Zr3Ti3CoS2 (P-62m)

Zr3Ti3CoS2 was built from Zr3Ti3CoSe2 (P-62m) by replacing Se by S.

Our DFT code relaxed the cell in r2SCAN, with our DFT code's soft PAW datasets, plane waves to 500 eV, Gaussian smearing of 0.1 eV. A copy was also relaxed with the hybrid HSE06 (our DFT code), PBEsol (our DFT code) and the machine-learned potential MACE-MPA-0.

Computing times, on virtual CPUs of a shared AMD EPYC server
Method | k-points | One run
r2SCAN (our DFT code) | 5×5×8 | 54 s on 1 CPU
PBEsol (our DFT code) | 5×5×8 | 25 s on 1 CPU
LAK (VASP) | 5×5×8 | not given
HSE06 (our DFT code) | 5×5×8 | 94 s on 4 CPUs
MACE-MPA-0 | n/a | under 1 s on 1 CPU
PBEsol+DMFT (w2dynamics) | 12×6×6 | not given
One run is the wall time to compute the 9-atom cell from scratch, at fixed geometry with those k-points, plus any analysis of its bands, orbitals and charges, which differs between methods. DMFT's k-points and times are for primitive cells, which can have fewer atoms, and one run covers its bands and all the iterations of its loop.

The properties listed below are for a state with no moment on Co. The formation energy's elemental references include the S8 molecule. HSE06 tends to make a metal's bands too wide and its moments too large, so a GGA is often nearer to measurement. The density of states is a broadened average over interpolated bands, and can be 20% or more from the value at the Fermi level itself.

Hexagonal, P-62m (No. 189), with a = 6.975 Å, c = 3.459 Å
Ti 3g (0, 0.2437, 1/2)
Co 1a (0, 0, 0)
S 2d (1/3, 2/3, 1/2)
Zr 3f (0, 0.5814, 0)

Property | r2SCAN | HSE06 | PBEsol | MACE-MPA-0
Formation energy (eV/atom) | −0.931 | −0.860 | −0.964 | −0.819
Volume per atom (Å³) | 16.19 | 15.97 | 15.70 | 16.21
Bulk modulus (GPa) | 149 | 154 | 155 | 152
Density of states within 0.4 eV of E_F (states/eV per atom) | 0.73 | 0.48 | 0.82 | n/a
Shear modulus (GPa) | 84 | 91 | 84 | 60
Debye temperature from elasticity (K) | 483 | 501 | 482 | 412

It has no band gap in r2SCAN, and the states at the Fermi level are mainly Ti d and Zr d. It has none in HSE06 either. Dynamical mean-field theory (PBEsol+DMFT in w2dynamics; U = 7.3 eV and J = 0.88 eV on Co d; U = 3.7 eV and J = 0.57 eV on Ti d; a static U of 3 eV on S p) describes the paramagnet at 600 K. Such results depend on U and J, and some true Mott insulators stay metals. The paramagnet is a Fermi liquid. It has a mass enhancement of 1.1 and no large unscreened d moment.

At 0 K, PBEsol finds no imaginary vibration at the zone centre.